Relaxed structures: Pd8In2Se

Shear strain was applied to Pd8In2Se between [100] and [001]. The strain is the decrease of the right angle between them, in hundredths of a radian. Indices refer to the conventional cell of the ordered crystal (P4/mmm). Only the atoms relaxed in the strained cells.

Pd8In2Se (P4/mmm), relaxed in LDA (VASP):
{"group": "P4/mmm", "cell": {"a": 3.963, "c": 10.877}, "sites": [["In", "2h", 0.5, 0.5, 0.1772], ["Pd", "2f", 0, 0.5, 0], ["Pd", "2g", 0, 0, 0.1799], ["Pd", "4i", 0, 0.5, 0.3598], ["Se", "1b", 0, 0, 0.5]]}

Pd8In2Se (P4/mmm), +2.25% shear strain between [100] and [001], relaxed in LDA (VASP):
{"group": "P2/m", "cell": {"a": 3.963, "b": 3.963, "c": 10.878, "beta": 91.29}, "sites": [["In", "2n", 0.4969, 0.5, 0.8228], ["Pd", "1b", 0, 0.5, 0], ["Pd", "1d", 0.5, 0, 0], ["Pd", "2m", 0.0027, 0, 0.1799], ["Pd", "2m", 0.4974, 0, 0.6403], ["Pd", "2n", 0.0058, 0.5, 0.3599], ["Se", "1c", 0, 0, 0.5]]}

Pd8In2Se (P4/mmm), +4.5% shear strain between [100] and [001], relaxed in LDA (VASP):
{"group": "P2/m", "cell": {"a": 3.964, "b": 3.963, "c": 10.88, "beta": 92.58}, "sites": [["In", "2n", 0.4938, 0.5, 0.8228], ["Pd", "1b", 0, 0.5, 0], ["Pd", "1d", 0.5, 0, 0], ["Pd", "2m", 0.0053, 0, 0.1798], ["Pd", "2m", 0.495, 0, 0.6405], ["Pd", "2n", 0.0115, 0.5, 0.3601], ["Se", "1c", 0, 0, 0.5]]}

Pd8In2Se (P4/mmm), +6.75% shear strain between [100] and [001], relaxed in LDA (VASP):
{"group": "P2/m", "cell": {"a": 3.965, "b": 3.963, "c": 10.884, "beta": 93.87}, "sites": [["In", "2n", 0.4907, 0.5, 0.8227], ["Pd", "1b", 0, 0.5, 0], ["Pd", "1d", 0.5, 0, 0], ["Pd", "2m", 0.0077, 0, 0.1797], ["Pd", "2m", 0.4928, 0, 0.6408], ["Pd", "2n", 0.017, 0.5, 0.3606], ["Se", "1c", 0, 0, 0.5]]}
